Relaxed structures: V3Co

In V3Co, one Co atom in 8 was replaced by Cu or Pt. All runs used one cell of 32 atoms, in which the atoms and the lattice relaxed.

V3Co (Pm-3n), relaxed in BEEF-vdW (VASP):
{"group": "Pm-3n", "cell": {"a": 4.653}, "sites": [["Co", "2a", 0, 0, 0], ["V", "6d", 0, 0.25, 0.5]]}

V3Co (Pm-3n), relaxed in HSEsol (our DFT code):
{"group": "Pm-3n", "cell": {"a": 4.55}, "sites": [["Co", "2a", 0, 0, 0], ["V", "6d", 0, 0.25, 0.5]]}

Cu substituting for Co in V3Co (Pm-3n), 1 in 8, relaxed in r2SCAN (our DFT code):
{"group": "Im-3", "cell": {"a": 9.247}, "sites": [["Co", "6b", 0, 0, 0.5], ["Co", "8c", 0.25, 0.25, 0.25], ["Cu", "2a", 0, 0, 0], ["V", "24g", 0, 0.1256, 0.2531], ["V", "24g", 0, 0.3749, 0.2504]]}

Cu substituting for Co in V3Co (Pm-3n), 1 in 8, relaxed in PBEsol (our DFT code):
{"group": "Im-3", "cell": {"a": 9.195}, "sites": [["Co", "6b", 0, 0, 0.5], ["Co", "8c", 0.25, 0.25, 0.25], ["Cu", "2a", 0, 0, 0], ["V", "24g", 0, 0.1256, 0.2529], ["V", "24g", 0, 0.375, 0.2504]]}

Cu substituting for Co in V3Co (Pm-3n), 1 in 8, relaxed in BEEF-vdW (VASP):
{"group": "Im-3", "cell": {"a": 9.323}, "sites": [["Co", "6b", 0, 0, 0.5], ["Co", "8c", 0.25, 0.25, 0.25], ["Cu", "2a", 0, 0, 0], ["V", "24g", 0, 0.1256, 0.2531], ["V", "24g", 0, 0.375, 0.2504]]}

Cu substituting for Co in V3Co (Pm-3n), 1 in 8, relaxed in HSE06 (our DFT code):
{"group": "Im-3", "cell": {"a": 9.194}, "sites": [["Co", "6b", 0, 0, 0.5], ["Co", "8c", 0.25, 0.25, 0.25], ["Cu", "2a", 0, 0, 0], ["V", "24g", 0, 0.1253, 0.2542], ["V", "24g", 0, 0.3746, 0.2506]]}

Cu substituting for Co in V3Co (Pm-3n), 1 in 8, relaxed in HSEsol (our DFT code):
{"group": "Im-3", "cell": {"a": 9.119}, "sites": [["Co", "6b", 0, 0, 0.5], ["Co", "8c", 0.25, 0.25, 0.25], ["Cu", "2a", 0, 0, 0], ["V", "24g", 0, 0.1253, 0.2539], ["V", "24g", 0, 0.3746, 0.2506]]}

Pt substituting for Co in V3Co (Pm-3n), 1 in 8, relaxed in r2SCAN (our DFT code):
{"group": "Im-3", "cell": {"a": 9.277}, "sites": [["Co", "6b", 0, 0, 0.5], ["Co", "8c", 0.25, 0.25, 0.25], ["Pt", "2a", 0, 0, 0], ["V", "24g", 0, 0.1263, 0.2555], ["V", "24g", 0, 0.3749, 0.2499]]}

Pt substituting for Co in V3Co (Pm-3n), 1 in 8, relaxed in PBEsol (our DFT code):
{"group": "Im-3", "cell": {"a": 9.226}, "sites": [["Co", "6b", 0, 0, 0.5], ["Co", "8c", 0.25, 0.25, 0.25], ["Pt", "2a", 0, 0, 0], ["V", "24g", 0, 0.1264, 0.2554], ["V", "24g", 0, 0.375, 0.2498]]}

Pt substituting for Co in V3Co (Pm-3n), 1 in 8, relaxed in BEEF-vdW (VASP):
{"group": "Im-3", "cell": {"a": 9.351}, "sites": [["Co", "6b", 0, 0, 0.5], ["Co", "8c", 0.25, 0.25, 0.25], ["Pt", "2a", 0, 0, 0], ["V", "24g", 0, 0.1263, 0.2555], ["V", "24g", 0, 0.3749, 0.2498]]}

Pt substituting for Co in V3Co (Pm-3n), 1 in 8, relaxed in HSE06 (our DFT code):
{"group": "Im-3", "cell": {"a": 9.222}, "sites": [["Co", "6b", 0, 0, 0.5], ["Co", "8c", 0.25, 0.25, 0.25], ["Pt", "2a", 0, 0, 0], ["V", "24g", 0, 0.1262, 0.2557], ["V", "24g", 0, 0.3746, 0.2502]]}

Pt substituting for Co in V3Co (Pm-3n), 1 in 8, relaxed in HSEsol (our DFT code):
{"group": "Im-3", "cell": {"a": 9.148}, "sites": [["Co", "6b", 0, 0, 0.5], ["Co", "8c", 0.25, 0.25, 0.25], ["Pt", "2a", 0, 0, 0], ["V", "24g", 0, 0.1262, 0.2557], ["V", "24g", 0, 0.3747, 0.2501]]}
